Relaxed structures: ZrTiCSe

One point defect at a time was put into ZrTiCSe: C vacancy; Ti-on-Zr antisite; Ti interstitial. The perfect cell has 32 atoms. Its lattice was held, and the atoms relaxed.

ZrTiCSe (P63mc), relaxed in r2SCAN:
{"group": "P6_3mc", "cell": {"a": 3.38, "c": 12.102}, "sites": [["C", "2a", 0, 0, 0.1029], ["Se", "2b", "1/3", "2/3", 0.3368], ["Ti", "2b", "1/3", "2/3", 0.6889], ["Zr", "2b", "1/3", "2/3", 0]]}

ZrTiCSe (P63mc), relaxed in PBEsol:
{"group": "P6_3mc", "cell": {"a": 3.338, "c": 12.027}, "sites": [["C", "2a", 0, 0, 0.3967], ["Se", "2b", "1/3", "2/3", 0.6636], ["Ti", "2b", "1/3", "2/3", 0.3104], ["Zr", "2b", "1/3", "2/3", 0.0007]]}

ZrTiCSe (P63mc), relaxed in r2SCAN+SOC:
{"group": "P6_3mc", "cell": {"a": 3.381, "c": 12.1}, "sites": [["C", "2a", 0, 0, 0.1029], ["Se", "2b", "1/3", "2/3", 0.8368], ["Ti", "2b", "1/3", "2/3", 0.1889], ["Zr", "2b", "1/3", "2/3", 0.5]]}

A neutral C vacancy in ZrTiCSe (P63mc), 32-atom cell, relaxed in r2SCAN:
{"group": "P3m1", "cell": {"a": 6.761, "c": 12.102}, "sites": [["C", "1a", 0, 0, 0.8968], ["C", "3d", 0.5, 0, 0.8972], ["C", "3d", 0.5005, 0.001, 0.3973], ["Se", "1b", "1/3", "2/3", 0.1634], ["Se", "1c", "2/3", "1/3", 0.6597], ["Se", "3d", 0.1664, 0.3327, 0.6634], ["Se", "3d", 0.3317, 0.1658, 0.1649], ["Ti", "1b", "1/3", "2/3", 0.8124], ["Ti", "1c", "2/3", "1/3", 0.3111], ["Ti", "3d", 0.1776, 0.3552, 0.3071], ["Ti", "3d", 0.3313, 0.1657, 0.8113], ["Zr", "1b", "1/3", "2/3", 0.5024], ["Zr", "1c", "2/3", "1/3", 0.9989], ["Zr", "3d", 0.1653, 0.3306, 0.9997], ["Zr", "3d", 0.3399, 0.17, 0.5024]]}

A neutral C vacancy in ZrTiCSe (P63mc), 32-atom cell, relaxed in PBEsol:
{"group": "P3m1", "cell": {"a": 6.676, "c": 12.027}, "sites": [["C", "1a", 0, 0, 0.8963], ["C", "3d", 0.5, 0.0001, 0.8967], ["C", "3d", 0.5005, 0.0011, 0.397], ["Se", "1b", "1/3", "2/3", 0.1636], ["Se", "1c", "2/3", "1/3", 0.6605], ["Se", "3d", 0.1663, 0.3325, 0.6638], ["Se", "3d", 0.3316, 0.1658, 0.1651], ["Ti", "1b", "1/3", "2/3", 0.8115], ["Ti", "1c", "2/3", "1/3", 0.3103], ["Ti", "3d", 0.1768, 0.3536, 0.3065], ["Ti", "3d", 0.3316, 0.1658, 0.8105], ["Zr", "1b", "1/3", "2/3", 0.5029], ["Zr", "1c", "2/3", "1/3", 0.9997], ["Zr", "3d", 0.1655, 0.3309, 0.0004], ["Zr", "3d", 0.3399, 0.17, 0.5032]]}

A neutral C vacancy in ZrTiCSe (P63mc), 32-atom cell, relaxed in r2SCAN+SOC:
{"group": "P3m1", "cell": {"a": 6.761, "c": 12.1}, "sites": [["C", "1b", "1/3", "2/3", 0.8968], ["C", "3d", 0.3323, 0.1662, 0.3973], ["C", "3d", 0.3333, 0.1666, 0.8972], ["Se", "1a", 0, 0, 0.6598], ["Se", "1c", "2/3", "1/3", 0.1634], ["Se", "3d", 0.0006, 0.5003, 0.6634], ["Se", "3d", 0.1675, 0.335, 0.1649], ["Ti", "1a", 0, 0, 0.3111], ["Ti", "1c", "2/3", "1/3", 0.8124], ["Ti", "3d", 0.1677, 0.3353, 0.8113], ["Ti", "3d", 0.5109, 0.0218, 0.3071], ["Zr", "1a", 0, 0, 0.9989], ["Zr", "1c", "2/3", "1/3", 0.5023], ["Zr", "3d", 0.0027, 0.5014, 0.9997], ["Zr", "3d", 0.1633, 0.3267, 0.5024]]}

A neutral Ti-on-Zr antisite in ZrTiCSe (P63mc), 32-atom cell, relaxed in r2SCAN:
{"group": "P3m1", "cell": {"a": 6.761, "c": 12.102}, "sites": [["C", "1b", "1/3", "2/3", 0.3962], ["C", "1b", "1/3", "2/3", 0.8984], ["C", "3d", 0.3251, 0.1625, 0.9007], ["C", "3d", 0.3338, 0.1669, 0.3965], ["Se", "1a", 0, 0, 0.6634], ["Se", "1c", "2/3", "1/3", 0.1631], ["Se", "3d", 0.1636, 0.3271, 0.1602], ["Se", "3d", 0.5003, 0.0006, 0.6642], ["Ti", "1a", 0, 0, 0.3104], ["Ti", "1a", 0, 0, 0.9929], ["Ti", "1c", "2/3", "1/3", 0.8129], ["Ti", "3d", 0.0009, 0.5004, 0.3096], ["Ti", "3d", 0.1651, 0.3301, 0.813], ["Zr", "1c", "2/3", "1/3", 0.4996], ["Zr", "3d", 0.1668, 0.3335, 0.4997], ["Zr", "3d", 0.5002, 0.0004, 0.001]]}

A neutral Ti-on-Zr antisite in ZrTiCSe (P63mc), 32-atom cell, relaxed in PBEsol:
{"group": "P3m1", "cell": {"a": 6.676, "c": 12.027}, "sites": [["C", "1b", "1/3", "2/3", 0.3957], ["C", "1b", "1/3", "2/3", 0.8977], ["C", "3d", 0.3255, 0.1627, 0.9005], ["C", "3d", 0.3338, 0.1669, 0.396], ["Se", "1a", 0, 0, 0.6639], ["Se", "1c", "2/3", "1/3", 0.1633], ["Se", "3d", 0.1633, 0.3265, 0.1605], ["Se", "3d", 0.5003, 0.0006, 0.6647], ["Ti", "1a", 0, 0, 0.31], ["Ti", "1a", 0, 0, 0.9939], ["Ti", "1c", "2/3", "1/3", 0.8125], ["Ti", "3d", 0.0007, 0.5004, 0.3089], ["Ti", "3d", 0.1653, 0.3305, 0.8123], ["Zr", "1c", "2/3", "1/3", 0.5002], ["Zr", "3d", 0, 0.5, 0.0016], ["Zr", "3d", 0.1668, 0.3336, 0.5003]]}

A neutral Ti-on-Zr antisite in ZrTiCSe (P63mc), 32-atom cell, relaxed in r2SCAN+SOC:
{"group": "P3m1", "cell": {"a": 6.761, "c": 12.1}, "sites": [["C", "1b", "1/3", "2/3", 0.3962], ["C", "1b", "1/3", "2/3", 0.8984], ["C", "3d", 0.3251, 0.1625, 0.9007], ["C", "3d", 0.3338, 0.1669, 0.3965], ["Se", "1a", 0, 0, 0.6634], ["Se", "1c", "2/3", "1/3", 0.1631], ["Se", "3d", 0.1636, 0.3271, 0.1602], ["Se", "3d", 0.5003, 0.0005, 0.6642], ["Ti", "1a", 0, 0, 0.3104], ["Ti", "1a", 0, 0, 0.9929], ["Ti", "1c", "2/3", "1/3", 0.8129], ["Ti", "3d", 0.0009, 0.5004, 0.3096], ["Ti", "3d", 0.1651, 0.3301, 0.8129], ["Zr", "1c", "2/3", "1/3", 0.4996], ["Zr", "3d", 0.1668, 0.3335, 0.4997], ["Zr", "3d", 0.5002, 0.0004, 0.001]]}

A neutral Ti interstitial in ZrTiCSe (P63mc), 32-atom cell, relaxed in r2SCAN:
{"group": "P3m1", "cell": {"a": 6.761, "c": 12.102}, "sites": [["C", "1c", "2/3", "1/3", 0.39], ["C", "1c", "2/3", "1/3", 0.889], ["C", "3d", 0.1643, 0.3286, 0.8878], ["C", "3d", 0.1698, 0.3397, 0.4009], ["Se", "1a", 0, 0, 0.1595], ["Se", "1b", "1/3", "2/3", 0.659], ["Se", "3d", 0.0347, 0.5174, 0.1501], ["Se", "3d", 0.3343, 0.1671, 0.66], ["Ti", "1a", 0, 0, 0.8052], ["Ti", "1b", "1/3", "2/3", 0.316], ["Ti", "1c", "2/3", "1/3", 0.2115], ["Ti", "3d", 0.3014, 0.1507, 0.3181], ["Ti", "3d", 0.5015, 0.0031, 0.8045], ["Zr", "1a", 0, 0, 0.5027], ["Zr", "1b", "1/3", "2/3", 0.9829], ["Zr", "3d", 0.3332, 0.1666, 0.9922], ["Zr", "3d", 0.5006, 0.0012, 0.499]]}

A neutral Ti interstitial in ZrTiCSe (P63mc), 32-atom cell, relaxed in PBEsol:
{"group": "P3m1", "cell": {"a": 6.676, "c": 12.027}, "sites": [["C", "1c", "2/3", "1/3", 0.3889], ["C", "1c", "2/3", "1/3", 0.8888], ["C", "3d", 0.1644, 0.3287, 0.8874], ["C", "3d", 0.1689, 0.3377, 0.4009], ["Se", "1a", 0, 0, 0.1591], ["Se", "1b", "1/3", "2/3", 0.6594], ["Se", "3d", 0.0379, 0.5189, 0.1508], ["Se", "3d", 0.3345, 0.1672, 0.6605], ["Ti", "1a", 0, 0, 0.8045], ["Ti", "1b", "1/3", "2/3", 0.3161], ["Ti", "1c", "2/3", "1/3", 0.2094], ["Ti", "3d", 0.302, 0.151, 0.317], ["Ti", "3d", 0.5013, 0.0027, 0.8038], ["Zr", "1a", 0, 0, 0.5041], ["Zr", "1b", "1/3", "2/3", 0.9833], ["Zr", "3d", 0.3329, 0.1665, 0.993], ["Zr", "3d", 0.5008, 0.0016, 0.4997]]}

A neutral Ti interstitial in ZrTiCSe (P63mc), 32-atom cell, relaxed in r2SCAN+SOC:
{"group": "P3m1", "cell": {"a": 6.761, "c": 12.1}, "sites": [["C", "1c", "2/3", "1/3", 0.39], ["C", "1c", "2/3", "1/3", 0.889], ["C", "3d", 0.1643, 0.3286, 0.8878], ["C", "3d", 0.1698, 0.3397, 0.4009], ["Se", "1a", 0, 0, 0.1595], ["Se", "1b", "1/3", "2/3", 0.6589], ["Se", "3d", 0.0347, 0.5174, 0.1501], ["Se", "3d", 0.3343, 0.1672, 0.66], ["Ti", "1a", 0, 0, 0.8051], ["Ti", "1b", "1/3", "2/3", 0.316], ["Ti", "1c", "2/3", "1/3", 0.2116], ["Ti", "3d", 0.3012, 0.1506, 0.3181], ["Ti", "3d", 0.5015, 0.003, 0.8045], ["Zr", "1a", 0, 0, 0.5028], ["Zr", "1b", "1/3", "2/3", 0.9829], ["Zr", "3d", 0.3332, 0.1666, 0.9922], ["Zr", "3d", 0.5006, 0.0013, 0.499]]}
